Relaxed structures from a DFT study of F on O's site in HfO2 (Pca21)

They can include metastable forms and reference structures, such as a clean host or a free molecule. Learned potentials proposed many of the starting structures, and made any amorphous part.

A periodic cell (FHf32O63, charge +1), relaxed in HSE06:
96
Lattice="10.4923 0 0 5.2462 -10.0601 0 5.2462 0 -10.1175" pbc="T T T"
Hf 15.92 -8.889 -10.111
Hf 18.525 -6.208 -10.105
Hf 8.043 -1.18 -10.095
Hf 13.284 -1.187 -10.109
O 19.797 -9.853 -8.856
O 14.508 -4.851 -8.851
O 6.666 -0.091 -8.856
O 14.564 -9.885 -8.832
O 11.863 -5.259 -8.836
O 17.134 -5.215 -8.846
O 9.242 -4.794 -8.845
O 11.925 -0.185 -8.845
F 11.164 -7.859 -8.29
O 16.454 -7.879 -8.31
O 8.615 -7.19 -8.299
O 13.784 -7.221 -8.307
O 11.199 -2.879 -8.311
O 5.953 -2.833 -8.325
O 13.821 -2.166 -8.304
O 8.565 -2.14 -8.277
Hf 18.195 -8.875 -7.578
Hf 15.561 -6.204 -7.579
Hf 12.947 -3.862 -7.582
Hf 7.665 -3.832 -7.588
Hf 5.075 -1.162 -7.577
Hf 10.357 -1.194 -7.572
Hf 13.049 -8.94 -7.539
Hf 10.253 -6.075 -7.536
O 9.092 -9.863 -6.322
O 14.35 -9.889 -6.307
O 6.446 -5.214 -6.321
O 11.696 -5.197 -6.306
O 14.318 -4.85 -6.317
O 9.074 -4.827 -6.324
O 6.473 -0.18 -6.331
O 11.716 -0.178 -6.318
O 7.164 -7.885 -5.772
O 12.397 -7.881 -5.821
O 9.784 -7.191 -5.793
O 15.023 -7.219 -5.787
O 7.158 -2.866 -5.771
O 12.415 -2.849 -5.785
O 4.548 -2.165 -5.783
O 9.796 -2.168 -5.763
Hf 10.664 -8.881 -5.053
Hf 13.295 -1.17 -5.052
Hf 15.923 -8.887 -5.035
Hf 8.031 -6.206 -5.039
Hf 13.282 -6.209 -5.048
Hf 5.405 -3.857 -5.043
Hf 10.678 -3.839 -5.026
Hf 8.037 -1.193 -5.041
O 9.287 -9.87 -3.785
O 14.527 -9.882 -3.794
O 6.654 -5.223 -3.787
O 11.914 -5.216 -3.782
O 14.53 -4.853 -3.785
O 9.284 -4.848 -3.795
O 6.655 -0.187 -3.798
O 11.914 -0.187 -3.791
O 11.208 -7.883 -3.262
O 13.831 -7.213 -3.256
O 3.338 -2.177 -3.252
O 5.958 -7.902 -3.228
O 8.578 -7.203 -3.247
O 5.957 -2.863 -3.24
O 11.214 -2.866 -3.24
O 8.579 -2.183 -3.249
Hf 7.717 -8.891 -2.517
Hf 12.94 -8.888 -2.533
Hf 5.078 -6.212 -2.518
Hf 10.329 -6.201 -2.522
Hf 7.701 -3.869 -2.522
Hf 12.963 -3.862 -2.513
Hf 5.077 -1.178 -2.519
Hf 10.324 -1.19 -2.543
O 14.339 -9.876 -1.273
O 6.466 -5.226 -1.26
O 11.707 -5.22 -1.258
O 3.843 -4.86 -1.254
O 9.087 -4.846 -1.264
O 1.216 -0.215 -1.28
O 6.466 -0.193 -1.263
O 9.081 -9.879 -1.246
O 7.138 -7.907 -0.689
O 12.412 -7.891 -0.724
O 4.542 -7.212 -0.704
O 9.777 -7.21 -0.723
O 1.923 -2.865 -0.706
O 7.163 -2.87 -0.711
O 4.535 -2.175 -0.711
O 9.787 -2.168 -0.725
Hf 5.384 -8.953 -0.09
Hf 8.036 -6.212 -0.002
Hf 5.417 -3.863 -0.005
Hf 10.657 -3.861 -0.001

A periodic cell (FHf32O63, charge -1), relaxed in HSE06:
96
Lattice="10.4923 0 0 5.2462 -10.0601 0 5.2462 0 -10.1175" pbc="T T T"
Hf 18.535 -6.183 -10.101
Hf 15.889 -3.856 -10.101
Hf 8.06 -1.171 -10.069
Hf 15.921 -8.878 -10.046
Hf 13.179 -1.3 -9.974
O 11.829 -5.2 -8.855
O 14.509 -4.872 -8.884
O 9.232 -4.719 -8.884
O 14.6 -9.929 -8.792
O 19.838 -9.843 -8.792
O 17.133 -5.201 -8.842
O 11.485 -2.509 -8.769
O 6.696 -0.083 -8.833
O 12.009 -0.021 -8.833
F 11.184 -7.816 -8.251
O 16.457 -7.822 -8.272
O 13.775 -7.225 -8.302
O 8.632 -7.13 -8.294
O 5.978 -2.823 -8.309
O 8.606 -2.165 -8.249
O 13.863 -2.173 -8.205
Hf 18.235 -8.817 -7.559
Hf 15.534 -6.161 -7.575
Hf 7.67 -3.846 -7.58
Hf 13.07 -8.944 -7.512
Hf 10.29 -5.944 -7.52
Hf 12.745 -3.819 -7.49
Hf 10.379 -1.356 -7.472
Hf 5.083 -1.164 -7.544
O 14.374 -9.888 -6.28
O 9.113 -9.831 -6.288
O 6.447 -5.219 -6.326
O 9.018 -4.86 -6.285
O 14.331 -4.817 -6.322
O 6.491 -0.189 -6.309
O 11.741 -0.205 -6.306
O 11.825 -5.409 -6.225
O 9.793 -7.189 -5.767
O 15.038 -7.221 -5.772
O 7.166 -2.864 -5.763
O 12.454 -7.954 -5.745
O 7.161 -7.907 -5.735
O 12.459 -2.84 -5.686
O 4.574 -2.122 -5.731
O 9.777 -2.11 -5.636
Hf 5.388 -3.858 -5.064
Hf 10.695 -3.867 -5.141
Hf 10.683 -8.855 -5.035
Hf 15.92 -8.919 -5.031
Hf 8.028 -6.232 -5.023
Hf 13.318 -6.219 -5.023
Hf 8.023 -1.175 -5.008
Hf 13.311 -1.128 -5.023
O 9.284 -9.848 -3.754
O 6.621 -5.245 -3.81
O 11.907 -5.209 -3.758
O 9.273 -4.855 -3.817
O 14.52 -4.848 -3.785
O 6.645 -0.187 -3.752
O 11.907 -0.18 -3.765
O 14.517 -9.867 -3.746
O 5.934 -2.868 -3.272
O 5.947 -7.903 -3.216
O 11.2 -7.876 -3.233
O 8.564 -7.198 -3.211
O 13.822 -7.222 -3.199
O 11.192 -2.849 -3.21
O 3.326 -2.154 -3.235
O 8.555 -2.171 -3.23
Hf 7.704 -3.887 -2.592
Hf 7.696 -8.884 -2.482
Hf 12.929 -8.902 -2.468
Hf 5.061 -6.217 -2.517
Hf 10.332 -6.178 -2.526
Hf 12.922 -3.829 -2.515
Hf 5.075 -1.179 -2.511
Hf 10.284 -1.21 -2.494
O 6.477 -5.245 -1.28
O 3.837 -4.858 -1.276
O 9.082 -4.836 -1.287
O 9.054 -9.872 -1.214
O 14.291 -9.89 -1.201
O 11.698 -5.204 -1.242
O 1.189 -0.211 -1.248
O 6.409 -0.185 -1.216
O 7.169 -2.87 -0.886
O 4.492 -2.195 -0.764
O 7.13 -7.901 -0.665
O 12.401 -7.858 -0.702
O 4.544 -7.209 -0.688
O 9.772 -7.2 -0.707
O 1.912 -2.849 -0.685
O 9.755 -2.168 -0.662
Hf 5.361 -8.955 -0.051
Hf 5.446 -3.841 -0.077
Hf 8.05 -6.196 0.001

A periodic cell (FHf32O63, net moment 1 μB), relaxed in HSE06:
96
Lattice="10.4923 0 0 5.2462 -10.0601 0 5.2462 0 -10.1175" pbc="T T T"
Hf 13.27 -6.206 -10.113
Hf 10.666 -3.881 -10.114
Hf 8.044 -1.19 -10.076
Hf 13.289 -1.203 -10.105
O 19.814 -9.908 -8.858
O 17.125 -5.255 -8.859
O 11.867 -5.231 -8.864
O 9.211 -4.802 -8.851
O 11.926 -0.191 -8.85
O 6.673 -0.093 -8.852
O 14.561 -9.884 -8.829
O 14.513 -4.856 -8.85
O 8.652 -7.316 -8.452
F 11.168 -7.851 -8.28
O 16.444 -7.89 -8.315
O 13.781 -7.214 -8.301
O 5.966 -2.852 -8.327
O 11.193 -2.873 -8.307
O 13.825 -2.189 -8.303
O 8.566 -2.148 -8.257
Hf 18.191 -8.884 -7.587
Hf 15.566 -6.205 -7.584
Hf 7.681 -3.888 -7.576
Hf 12.933 -3.885 -7.59
Hf 5.087 -1.187 -7.577
Hf 10.347 -1.198 -7.56
Hf 13.037 -8.93 -7.54
Hf 10.143 -6.093 -7.47
O 9.099 -9.851 -6.325
O 14.352 -9.863 -6.309
O 6.44 -5.185 -6.326
O 11.723 -5.212 -6.311
O 14.331 -4.837 -6.322
O 6.478 -0.184 -6.334
O 11.725 -0.183 -6.32
O 9.17 -4.637 -6.234
O 7.152 -7.881 -5.798
O 12.399 -7.89 -5.809
O 9.795 -7.187 -5.755
O 15.025 -7.205 -5.785
O 7.153 -2.847 -5.764
O 12.425 -2.841 -5.79
O 4.548 -2.15 -5.775
O 9.836 -2.101 -5.714
Hf 8.054 -6.167 -5.102
Hf 13.275 -6.199 -5.068
Hf 13.294 -1.162 -5.053
Hf 10.671 -8.897 -5.048
Hf 15.933 -8.879 -5.045
Hf 5.407 -3.845 -5.043
Hf 10.703 -3.831 -5.023
Hf 8.05 -1.192 -5.043
O 9.286 -9.872 -3.78
O 14.526 -9.867 -3.787
O 6.64 -5.214 -3.809
O 11.907 -5.218 -3.783
O 9.283 -4.839 -3.767
O 14.513 -4.838 -3.796
O 6.654 -0.189 -3.799
O 11.914 -0.183 -3.788
O 11.204 -7.889 -3.262
O 13.821 -7.206 -3.268
O 5.957 -7.9 -3.239
O 8.572 -7.209 -3.25
O 5.95 -2.862 -3.232
O 11.217 -2.856 -3.214
O 3.332 -2.175 -3.249
O 8.57 -2.174 -3.237
Hf 7.711 -8.876 -2.513
Hf 12.94 -8.884 -2.54
Hf 5.077 -6.204 -2.549
Hf 10.309 -6.211 -2.527
Hf 7.7 -3.879 -2.533
Hf 12.956 -3.862 -2.51
Hf 5.07 -1.183 -2.51
Hf 10.318 -1.182 -2.539
O 14.327 -9.876 -1.264
O 6.465 -5.234 -1.278
O 11.703 -5.221 -1.268
O 3.85 -4.857 -1.263
O 9.08 -4.847 -1.252
O 1.199 -0.209 -1.267
O 6.463 -0.201 -1.264
O 9.072 -9.884 -1.241
O 4.546 -7.222 -0.764
O 7.136 -7.907 -0.68
O 12.392 -7.892 -0.75
O 9.769 -7.217 -0.721
O 1.929 -2.871 -0.697
O 7.16 -2.878 -0.712
O 4.537 -2.177 -0.7
O 9.789 -2.177 -0.724
Hf 5.369 -8.941 -0.075
Hf 10.668 -8.896 0.001
Hf 13.287 -6.226 -0.015
Hf 10.663 -3.87 0

A periodic cell (FHf32O63, net moment 1 μB), relaxed in HSE06:
96
Lattice="10.4923 0 0 5.2462 -10.0601 0 5.2462 0 -10.1175" pbc="T T T"
Hf 15.906 -8.888 -10.109
Hf 13.28 -6.216 -10.11
Hf 18.523 -6.198 -10.114
Hf 15.909 -3.847 -10.11
Hf 8.05 -1.162 -10.097
Hf 13.29 -1.174 -10.112
O 14.547 -9.89 -8.856
O 19.781 -9.813 -8.878
O 9.242 -4.788 -8.852
O 11.918 -0.175 -8.85
O 6.636 -0.093 -8.87
O 11.874 -5.217 -8.842
O 17.128 -5.212 -8.85
O 14.51 -4.838 -8.85
F 11.195 -7.731 -8.473
O 16.453 -7.881 -8.308
O 8.605 -7.175 -8.304
O 13.779 -7.215 -8.305
O 11.202 -2.857 -8.309
O 5.958 -2.821 -8.314
O 8.563 -2.14 -8.28
O 13.829 -2.143 -8.308
Hf 18.201 -8.869 -7.586
Hf 15.549 -6.208 -7.582
Hf 7.658 -3.824 -7.582
Hf 12.958 -3.839 -7.588
Hf 10.34 -1.167 -7.582
Hf 5.094 -1.103 -7.581
Hf 12.958 -8.925 -7.496
Hf 10.254 -6.067 -7.544
O 9.087 -9.89 -6.334
O 14.37 -9.874 -6.313
O 6.454 -5.235 -6.329
O 11.709 -5.208 -6.313
O 9.09 -4.814 -6.331
O 14.327 -4.842 -6.32
O 6.572 -0.373 -6.261
O 11.726 -0.183 -6.331
O 7.176 -7.896 -5.77
O 12.433 -7.895 -5.773
O 9.782 -7.173 -5.807
O 15.038 -7.202 -5.778
O 12.421 -2.86 -5.78
O 4.554 -2.173 -5.781
O 9.814 -2.169 -5.768
O 7.202 -2.932 -5.726
Hf 10.696 -8.908 -5.134
Hf 15.918 -8.892 -5.055
Hf 8.044 -6.204 -5.051
Hf 5.423 -3.854 -5.051
Hf 13.301 -1.179 -5.056
Hf 13.295 -6.195 -5.043
Hf 10.682 -3.847 -5.035
Hf 8.063 -1.203 -5.037
O 9.276 -9.868 -3.812
O 14.525 -9.878 -3.796
O 6.655 -5.233 -3.787
O 11.919 -5.211 -3.784
O 9.287 -4.845 -3.798
O 14.533 -4.843 -3.787
O 6.658 -0.191 -3.779
O 11.903 -0.195 -3.807
O 11.216 -7.865 -3.274
O 13.838 -7.2 -3.252
O 5.955 -7.906 -3.239
O 8.575 -7.191 -3.248
O 5.956 -2.863 -3.232
O 11.216 -2.865 -3.242
O 3.34 -2.172 -3.247
O 8.589 -2.188 -3.222
Hf 7.723 -8.891 -2.551
Hf 12.921 -8.873 -2.545
Hf 5.085 -6.208 -2.524
Hf 10.332 -6.209 -2.528
Hf 7.7 -3.873 -2.522
Hf 12.963 -3.853 -2.51
Hf 5.083 -1.157 -2.539
Hf 10.325 -1.187 -2.547
O 9.084 -9.868 -1.267
O 14.341 -9.868 -1.288
O 6.465 -5.219 -1.258
O 11.71 -5.213 -1.26
O 3.848 -4.847 -1.257
O 9.086 -4.839 -1.258
O 1.227 -0.212 -1.294
O 6.465 -0.185 -1.258
O 7.146 -7.898 -0.733
O 12.407 -7.884 -0.724
O 4.533 -7.203 -0.723
O 9.781 -7.201 -0.719
O 1.929 -2.858 -0.702
O 7.173 -2.862 -0.707
O 4.541 -2.16 -0.715
O 9.799 -2.151 -0.715
Hf 5.389 -8.939 -0.121
Hf 5.422 -3.843 -0.005

A periodic cell (FHf32O63, charge +1), relaxed in DD-RSH-CAM:
96
Lattice="10.4923 0 0 5.2462 -10.0601 0 5.2462 0 -10.1175" pbc="T T T"
Hf 15.916 -8.89 -10.106
Hf 13.285 -6.209 -10.114
Hf 18.522 -6.208 -10.101
Hf 10.662 -3.863 -10.116
Hf 15.903 -3.859 -10.112
Hf 8.045 -1.179 -10.091
Hf 13.284 -1.187 -10.102
O 19.805 -9.863 -8.852
O 6.675 -0.082 -8.857
O 14.566 -9.891 -8.83
O 11.869 -5.252 -8.833
O 17.139 -5.206 -8.846
O 14.514 -4.857 -8.848
O 9.25 -4.808 -8.842
O 11.93 -0.175 -8.844
F 11.172 -7.851 -8.298
O 16.462 -7.87 -8.32
O 8.622 -7.199 -8.31
O 13.791 -7.229 -8.316
O 11.207 -2.87 -8.319
O 5.964 -2.823 -8.333
O 13.83 -2.174 -8.312
O 8.572 -2.149 -8.287
Hf 18.195 -8.875 -7.57
Hf 15.562 -6.202 -7.571
Hf 12.948 -3.861 -7.575
Hf 7.668 -3.834 -7.581
Hf 5.076 -1.165 -7.568
Hf 10.355 -1.193 -7.566
Hf 13.047 -8.939 -7.532
Hf 10.257 -6.082 -7.531
O 9.086 -9.872 -6.322
O 14.341 -9.897 -6.306
O 6.44 -5.205 -6.319
O 11.688 -5.188 -6.305
O 14.311 -4.86 -6.314
O 9.07 -4.843 -6.326
O 6.468 -0.172 -6.331
O 11.708 -0.169 -6.318
O 7.154 -7.876 -5.78
O 12.387 -7.872 -5.829
O 9.775 -7.201 -5.802
O 15.013 -7.229 -5.798
O 7.15 -2.856 -5.78
O 12.403 -2.839 -5.794
O 4.538 -2.175 -5.791
O 9.787 -2.178 -5.772
Hf 10.663 -8.882 -5.048
Hf 15.92 -8.886 -5.029
Hf 8.029 -6.207 -5.031
Hf 13.282 -6.212 -5.042
Hf 5.407 -3.857 -5.036
Hf 10.675 -3.84 -5.019
Hf 8.038 -1.194 -5.032
Hf 13.293 -1.171 -5.046
O 9.292 -9.88 -3.784
O 14.534 -9.892 -3.79
O 6.661 -5.214 -3.785
O 11.92 -5.207 -3.782
O 9.289 -4.858 -3.792
O 14.536 -4.861 -3.783
O 6.663 -0.177 -3.796
O 11.919 -0.178 -3.79
O 11.219 -7.875 -3.272
O 8.587 -7.212 -3.254
O 13.841 -7.221 -3.264
O 3.347 -2.186 -3.261
O 8.588 -2.191 -3.256
O 5.967 -7.892 -3.236
O 5.965 -2.854 -3.249
O 11.221 -2.857 -3.248
Hf 7.717 -8.891 -2.512
Hf 12.943 -8.887 -2.526
Hf 5.08 -6.211 -2.511
Hf 10.331 -6.202 -2.516
Hf 7.701 -3.866 -2.515
Hf 12.961 -3.86 -2.506
Hf 5.079 -1.178 -2.514
Hf 10.325 -1.191 -2.535
O 14.337 -9.881 -1.267
O 6.462 -5.217 -1.257
O 11.701 -5.21 -1.257
O 3.836 -4.868 -1.252
O 9.083 -4.854 -1.263
O 1.207 -0.203 -1.276
O 6.461 -0.183 -1.261
O 9.075 -9.888 -1.247
O 7.131 -7.896 -0.697
O 12.402 -7.883 -0.731
O 4.535 -7.22 -0.711
O 9.768 -7.219 -0.731
O 1.916 -2.855 -0.713
O 7.154 -2.86 -0.717
O 4.527 -2.184 -0.72
O 9.778 -2.175 -0.731
Hf 5.384 -8.951 -0.083

A periodic cell (FHf32O63, net moment 1 μB), relaxed in DD-RSH-CAM:
96
Lattice="10.4923 0 0 5.2462 -10.0601 0 5.2462 0 -10.1175" pbc="T T T"
Hf 15.908 -8.887 -10.101
Hf 13.277 -6.219 -10.103
Hf 18.523 -6.201 -10.106
Hf 10.667 -3.841 -10.113
Hf 15.906 -3.845 -10.101
Hf 8.049 -1.164 -10.09
Hf 13.289 -1.175 -10.105
O 14.558 -9.905 -8.855
O 19.788 -9.829 -8.874
O 6.646 -0.085 -8.866
O 11.886 -5.204 -8.837
O 17.141 -5.2 -8.849
O 14.52 -4.851 -8.845
O 9.257 -4.803 -8.846
O 11.93 -0.165 -8.847
F 11.207 -7.714 -8.498
O 16.462 -7.871 -8.318
O 8.614 -7.188 -8.314
O 13.787 -7.227 -8.313
O 5.967 -2.812 -8.321
O 11.214 -2.846 -8.32
O 8.574 -2.153 -8.293
O 13.843 -2.155 -8.32
Hf 18.203 -8.869 -7.577
Hf 15.552 -6.211 -7.573
Hf 7.664 -3.824 -7.576
Hf 12.96 -3.836 -7.581
Hf 10.344 -1.172 -7.575
Hf 5.097 -1.103 -7.571
Hf 12.955 -8.923 -7.485
Hf 10.256 -6.081 -7.534
O 9.079 -9.9 -6.33
O 14.362 -9.883 -6.314
O 6.443 -5.223 -6.326
O 11.696 -5.195 -6.309
O 14.315 -4.854 -6.318
O 9.08 -4.83 -6.329
O 6.565 -0.363 -6.256
O 11.716 -0.172 -6.327
O 7.165 -7.885 -5.78
O 12.43 -7.883 -5.778
O 9.77 -7.179 -5.808
O 15.029 -7.214 -5.789
O 12.412 -2.849 -5.792
O 4.546 -2.186 -5.792
O 9.8 -2.179 -5.78
O 7.194 -2.925 -5.736
Hf 10.696 -8.903 -5.138
Hf 13.303 -1.18 -5.05
Hf 15.916 -8.891 -5.047
Hf 8.039 -6.208 -5.042
Hf 13.295 -6.196 -5.033
Hf 5.421 -3.851 -5.042
Hf 10.68 -3.841 -5.026
Hf 8.056 -1.201 -5.033
O 9.289 -9.876 -3.809
O 14.534 -9.89 -3.796
O 6.665 -5.22 -3.781
O 11.928 -5.197 -3.78
O 9.297 -4.856 -3.794
O 14.543 -4.855 -3.784
O 6.663 -0.176 -3.775
O 11.914 -0.185 -3.804
O 5.964 -7.894 -3.252
O 11.224 -7.855 -3.286
O 8.585 -7.203 -3.257
O 13.846 -7.211 -3.262
O 11.226 -2.851 -3.254
O 3.349 -2.181 -3.259
O 5.966 -2.851 -3.245
O 8.597 -2.198 -3.234
Hf 7.721 -8.889 -2.543
Hf 12.923 -8.871 -2.537
Hf 5.086 -6.212 -2.519
Hf 10.332 -6.212 -2.519
Hf 7.701 -3.867 -2.513
Hf 12.964 -3.848 -2.504
Hf 5.084 -1.16 -2.532
Hf 10.324 -1.189 -2.54
O 9.075 -9.878 -1.265
O 14.334 -9.875 -1.281
O 6.453 -5.208 -1.254
O 11.699 -5.201 -1.257
O 3.835 -4.857 -1.254
O 9.075 -4.85 -1.254
O 1.215 -0.2 -1.291
O 6.455 -0.174 -1.256
O 7.136 -7.886 -0.746
O 12.397 -7.871 -0.735
O 4.523 -7.215 -0.737
O 9.771 -7.213 -0.727
O 1.917 -2.847 -0.714
O 7.161 -2.849 -0.718
O 4.529 -2.172 -0.726
O 9.789 -2.162 -0.724
Hf 5.386 -8.937 -0.109

A periodic cell (FHf32O63, charge -1), relaxed in DD-RSH-CAM:
96
Lattice="10.4923 0 0 5.2462 -10.0601 0 5.2462 0 -10.1175" pbc="T T T"
Hf 13.295 -6.199 -10.111
Hf 18.532 -6.185 -10.094
Hf 15.89 -3.854 -10.093
Hf 8.058 -1.172 -10.064
Hf 15.92 -8.875 -10.041
Hf 13.177 -1.301 -9.969
O 14.523 -4.89 -8.886
O 9.237 -4.738 -8.881
O 14.606 -9.936 -8.792
O 19.848 -9.856 -8.789
O 11.837 -5.193 -8.848
O 17.143 -5.19 -8.839
O 11.493 -2.499 -8.768
O 6.706 -0.072 -8.833
O 12.021 -0.011 -8.839
F 11.192 -7.808 -8.265
O 16.466 -7.814 -8.283
O 13.783 -7.235 -8.311
O 8.64 -7.142 -8.305
O 5.99 -2.815 -8.317
O 8.615 -2.174 -8.262
O 13.872 -2.181 -8.218
Hf 18.238 -8.818 -7.554
Hf 15.539 -6.166 -7.566
Hf 7.676 -3.845 -7.574
Hf 13.071 -8.943 -7.505
Hf 10.294 -5.951 -7.514
Hf 12.751 -3.817 -7.483
Hf 10.377 -1.358 -7.466
Hf 5.084 -1.169 -7.536
O 14.364 -9.897 -6.277
O 9.105 -9.843 -6.286
O 6.438 -5.207 -6.324
O 9.014 -4.875 -6.284
O 14.325 -4.83 -6.318
O 6.484 -0.18 -6.307
O 11.731 -0.196 -6.305
O 11.819 -5.398 -6.215
O 12.442 -7.946 -5.758
O 9.784 -7.198 -5.776
O 15.025 -7.23 -5.782
O 7.157 -2.856 -5.773
O 7.151 -7.898 -5.747
O 12.449 -2.83 -5.693
O 4.564 -2.132 -5.739
O 9.765 -2.113 -5.641
Hf 5.386 -3.857 -5.057
Hf 10.69 -3.861 -5.132
Hf 10.68 -8.854 -5.03
Hf 15.917 -8.916 -5.026
Hf 8.027 -6.234 -5.015
Hf 13.311 -6.22 -5.018
Hf 8.019 -1.177 -5
Hf 13.309 -1.13 -5.014
O 9.293 -9.86 -3.752
O 6.631 -5.233 -3.806
O 11.915 -5.198 -3.752
O 9.278 -4.866 -3.812
O 14.528 -4.861 -3.784
O 11.916 -0.165 -3.765
O 14.525 -9.879 -3.744
O 6.654 -0.175 -3.749
O 5.944 -2.858 -3.282
O 5.957 -7.891 -3.228
O 11.21 -7.866 -3.245
O 8.574 -7.207 -3.221
O 13.832 -7.23 -3.21
O 11.202 -2.838 -3.217
O 3.336 -2.163 -3.244
O 8.563 -2.179 -3.236
Hf 7.705 -3.883 -2.579
Hf 7.698 -8.881 -2.477
Hf 12.933 -8.898 -2.462
Hf 5.063 -6.218 -2.51
Hf 10.334 -6.18 -2.519
Hf 12.925 -3.826 -2.508
Hf 5.078 -1.181 -2.506
Hf 10.285 -1.212 -2.487
O 6.466 -5.231 -1.272
O 3.829 -4.867 -1.273
O 9.074 -4.848 -1.284
O 9.043 -9.884 -1.215
O 14.287 -9.896 -1.198
O 11.689 -5.192 -1.239
O 1.178 -0.197 -1.248
O 6.4 -0.171 -1.217
O 7.155 -2.86 -0.889
O 4.486 -2.202 -0.77
O 7.12 -7.892 -0.675
O 12.391 -7.849 -0.714
O 4.534 -7.219 -0.699
O 9.762 -7.21 -0.717
O 1.904 -2.838 -0.695
O 9.746 -2.179 -0.672
Hf 5.442 -3.837 -0.06
Hf 5.358 -8.953 -0.044

A periodic cell (FHf32O63, net moment 1 μB), relaxed in DD-RSH-CAM:
96
Lattice="10.4923 0 0 5.2462 -10.0601 0 5.2462 0 -10.1175" pbc="T T T"
Hf 15.912 -8.893 -10.109
Hf 13.27 -6.207 -10.108
Hf 10.664 -3.878 -10.106
Hf 15.907 -3.866 -10.11
Hf 8.042 -1.191 -10.071
Hf 13.287 -1.206 -10.097
O 19.824 -9.92 -8.855
O 11.88 -5.216 -8.865
O 17.133 -5.242 -8.857
O 6.682 -0.082 -8.851
O 14.568 -9.894 -8.827
O 14.522 -4.867 -8.847
O 9.219 -4.816 -8.846
O 11.935 -0.178 -8.848
O 8.661 -7.329 -8.462
O 16.453 -7.88 -8.325
F 11.175 -7.845 -8.293
O 13.789 -7.223 -8.312
O 11.202 -2.863 -8.317
O 5.977 -2.842 -8.335
O 8.576 -2.157 -8.269
O 13.834 -2.198 -8.313
Hf 18.192 -8.881 -7.578
Hf 15.569 -6.207 -7.577
Hf 7.686 -3.885 -7.57
Hf 12.935 -3.882 -7.582
Hf 5.088 -1.192 -7.569
Hf 10.349 -1.2 -7.553
Hf 13.037 -8.927 -7.533
Hf 10.143 -6.102 -7.462
O 9.09 -9.864 -6.322
O 14.341 -9.874 -6.307
O 6.434 -5.174 -6.324
O 11.715 -5.201 -6.308
O 14.323 -4.849 -6.32
O 6.469 -0.174 -6.333
O 11.715 -0.173 -6.317
O 9.167 -4.648 -6.227
O 7.141 -7.876 -5.805
O 12.389 -7.882 -5.821
O 9.785 -7.199 -5.759
O 15.015 -7.216 -5.797
O 7.145 -2.838 -5.775
O 12.413 -2.832 -5.799
O 4.537 -2.161 -5.784
O 9.826 -2.109 -5.724
Hf 8.052 -6.172 -5.096
Hf 13.272 -6.202 -5.062
Hf 10.669 -8.897 -5.039
Hf 15.929 -8.877 -5.037
Hf 5.407 -3.842 -5.036
Hf 10.698 -3.829 -5.018
Hf 8.049 -1.195 -5.035
Hf 13.291 -1.166 -5.046
O 9.294 -9.884 -3.777
O 14.535 -9.88 -3.783
O 6.648 -5.202 -3.806
O 11.916 -5.206 -3.781
O 9.291 -4.85 -3.763
O 14.521 -4.85 -3.794
O 6.665 -0.177 -3.796
O 11.923 -0.172 -3.786
O 11.215 -7.88 -3.272
O 8.582 -7.219 -3.258
O 13.83 -7.215 -3.279
O 3.342 -2.184 -3.258
O 5.965 -7.89 -3.249
O 5.961 -2.852 -3.242
O 11.226 -2.846 -3.225
O 8.581 -2.183 -3.247
Hf 7.712 -8.873 -2.506
Hf 12.943 -8.881 -2.532
Hf 5.079 -6.206 -2.542
Hf 10.311 -6.214 -2.52
Hf 7.702 -3.876 -2.525
Hf 12.957 -3.859 -2.505
Hf 5.072 -1.187 -2.503
Hf 10.321 -1.186 -2.53
O 14.321 -9.884 -1.258
O 6.456 -5.222 -1.276
O 11.694 -5.209 -1.266
O 3.841 -4.868 -1.26
O 1.188 -0.195 -1.265
O 6.454 -0.189 -1.262
O 9.064 -9.894 -1.239
O 9.073 -4.858 -1.249
O 12.382 -7.882 -0.759
O 4.535 -7.231 -0.774
O 7.126 -7.897 -0.688
O 9.76 -7.226 -0.731
O 1.919 -2.86 -0.708
O 7.151 -2.867 -0.722
O 4.527 -2.186 -0.71
O 9.779 -2.186 -0.733
Hf 5.366 -8.938 -0.068
Hf 13.284 -6.229 -0.007
